Crystal record: SrCaAg2Au2Si4 (C222)

This crystal was modelled from SrAgCuSi2 (I-4m2) by replacing 50% of the Sr by Ca in an ordered pattern, then replacing Cu by Au.

Method
Structure relaxed by r2SCAN in our DFT code. Relaxed separately: the hybrid HSE06 (our DFT code), PBEsol (our DFT code) and the machine-learned potential MACE-MPA-0.

Computing times, on virtual CPUs of a shared AMD EPYC server
Method | k-points | One run
r2SCAN (our DFT code) | 6×6×5 | 93 s on 1 CPU
PBEsol (our DFT code) | 6×6×5 | 66 s on 1 CPU
r2SCAN (our DFT code, second run) | 6×6×5 | 61 s on 1 CPU
mBEEF (VASP) | 6×6×5 | not given
HSE06 (our DFT code) | 6×6×5 | 1.8 min on 6 CPUs
MACE-MPA-0 | n/a | under 1 s on 1 CPU
One run is the wall time to compute the 10-atom cell from scratch, at fixed geometry with those k-points, plus any analysis of its bands, orbitals and charges, which differs between methods.

HSE06 tends to make a metal's bands too wide and its moments too large, so a GGA is often nearer to measurement. The density of states is a broadened average over interpolated bands, and can be 20% or more from the value at the Fermi level itself.

Structure
{"space_group": "C222 (No. 21)", "abc_angstrom": [6.153, 10.317, 6.118], "angles": [90, 90, 90], "sites": [["Si", "4h", 0, 0.1129, 0.5], ["Si", "4g", 0, 0.3876, 0], ["Au", "4k", 0.25, 0.25, 0.2467], ["Ca", "2a", 0, 0, 0], ["Sr", "2c", 0, 0.5, 0.5], ["Ag", "4k", 0.25, 0.75, 0.2479]]}

Properties
Property | r2SCAN | HSE06 | PBEsol | MACE-MPA-0
Formation energy (eV/atom) | −0.420 | −0.373 | −0.463 | −0.399
Volume per atom (Å³) | 19.42 | 19.50 | 18.94 | 19.95
Bulk modulus (GPa) | n/a | n/a | 96 | 80
Density of states at E_F (states/eV per atom) | 0.26 | 0.23 | 0.28 | n/a
Shear modulus (GPa) | n/a | n/a | 45 | 34
Debye temperature from elasticity (K) | n/a | n/a | 308 | 271
Highest phonon at Γ (cm⁻¹) | 427 | 433 | 428 | 398

It has no band gap in r2SCAN. It has none in HSE06 either.

Stability
At 0 K, r2SCAN finds no imaginary vibration at the zone centre.